Relaxed structures: Na3InP2O8

In Na3InP2O8, every In atom was replaced by Sc, Ga or Y. Each began in the structure of Na3InP2O8, and the atoms and the lattice relaxed within its symmetry.

Na3ScP2O8 (C2/m), relaxed in PBEsol:
{"group": "C2/m", "cell": {"a": 8.677, "b": 5.451, "c": 7.013, "beta": 90.78}, "sites": [["Na", "2a", 0, 0, 0], ["Na", "4i", 0.1879, 0.5, 0.2287], ["O", "4i", 0.2323, 0, 0.4422], ["O", "4i", 0.243, 0.5, 0.9143], ["O", "8j", 0.0477, 0.2684, 0.7115], ["P", "4i", 0.1546, 0.5, 0.7266], ["Sc", "2c", 0, 0, 0.5]]}

Na3GaP2O8 (C2/m), relaxed in PBEsol:
{"group": "C2/m", "cell": {"a": 8.406, "b": 5.293, "c": 7.015, "beta": 90.78}, "sites": [["Ga", "2c", 0, 0, 0.5], ["Na", "2a", 0, 0, 0], ["Na", "4i", 0.1929, 0.5, 0.223], ["O", "4i", 0.2284, 0, 0.4523], ["O", "4i", 0.2403, 0.5, 0.9056], ["O", "8j", 0.0433, 0.2608, 0.7025], ["P", "4i", 0.1541, 0.5, 0.7145]]}

Na3YP2O8 (C2/m), relaxed in PBEsol:
{"group": "C2/m", "cell": {"a": 8.857, "b": 5.597, "c": 7.055, "beta": 90.06}, "sites": [["Na", "2a", 0, 0, 0], ["Na", "4i", 0.184, 0.5, 0.7884], ["O", "4i", 0.245, 0, 0.9009], ["O", "4i", 0.2497, 0.5, 0.456], ["O", "8j", 0.0478, 0.2748, 0.2723], ["P", "4i", 0.1535, 0.5, 0.2728], ["Y", "2c", 0, 0, 0.5]]}

Na3GaP2O8 (C2/m), held on the lattice of Na3InP2O8, relaxed in r2SCAN:
{"group": "C2/m", "cell": {"a": 8.635, "b": 5.465, "c": 7.023, "beta": 90.14}, "sites": [["Ga", "2c", 0, 0, 0.5], ["Na", "2a", 0, 0, 0], ["Na", "4i", 0.1902, 0.5, 0.2301], ["O", "4i", 0.2224, 0, 0.4451], ["O", "4i", 0.2348, 0.5, 0.908], ["O", "8j", 0.0491, 0.267, 0.6981], ["P", "4i", 0.1556, 0.5, 0.7158]]}

Na3GaP2O8 (C2/m), held on the lattice of Na3InP2O8, relaxed in PBEsol:
{"group": "C2/m", "cell": {"a": 8.669, "b": 5.469, "c": 7.047, "beta": 90.21}, "sites": [["Ga", "2c", 0, 0, 0.5], ["Na", "2a", 0, 0, 0], ["Na", "4i", 0.1891, 0.5, 0.2294], ["O", "4i", 0.2226, 0, 0.4469], ["O", "4i", 0.2357, 0.5, 0.9074], ["O", "8j", 0.049, 0.2662, 0.6984], ["P", "4i", 0.156, 0.5, 0.715]]}
